In3Al2PAs4 (Cm)

The starting structure is that of InAs (F-43m), with 2/5 of the In replaced by Al and 1/5 of the As replaced by P in one ordered arrangement.

We optimised the atoms and lattice with plane-wave PBE in GPAW, keeping the symmetry. We then ran the hybrid HSE03 (VASP) on the result. For comparison we relaxed it with the machine-learned potential PET-OMat-S.

Computing times, on virtual CPUs of a shared server
Method | k-points | One run
PBE (GPAW) | 6×6×6 | 3.9 min on 8 CPUs
HSE03 (VASP) | 3×3×3 | not given
PET-OMat-S | n/a | under 1 s on 1 CPU
One run is the wall time to compute the 10-atom cell from scratch, at fixed geometry with those k-points, plus any analysis of its bands, orbitals and charges, which differs between methods.

The formation energy's elemental references include orthorhombic P.

data_In3Al2PAs4
_symmetry_space_group_name_H-M 'Cm'
_symmetry_Int_Tables_number 8
_cell_length_a 13.936
_cell_length_b 4.207
_cell_length_c 10.275
_cell_angle_alpha 90
_cell_angle_beta 119.4
_cell_angle_gamma 90
loop_
_atom_site_label
_atom_site_fract_x
_atom_site_fract_y
_atom_site_fract_z
Al1 0.6018 0 0.1594
Al2 0.1984 0 0.5502
P1 0.1986 0 0.7823
As1 0.0109 0 0.0202
As2 0.6086 0 0.4067
As3 0.7891 0 0.1894
As4 0.392 0 0.6015
In1 0.7969 0 0.936
In2 0.3991 0 0.348
In3 0.0047 0 0.7564

At 0 K, PBE finds no imaginary vibration at the zone centre.

Band gap (eV): PBE gives 0.47, HSE03 gives 1.08
Formation energy (eV/atom): PBE gives −0.344, PET-OMat-S gives −0.331
Volume per atom (Å³): PBE gives 26.24, PET-OMat-S gives 26.32
Bulk modulus (GPa): PET-OMat-S gives 57
Harmonic-mean electron mass (m_e): PBE gives 0.041
Harmonic-mean hole mass (m_e): PBE gives 0.10

In PBE the gap is direct; the valence edge is mainly As p; the conduction edge is mainly As s and In s.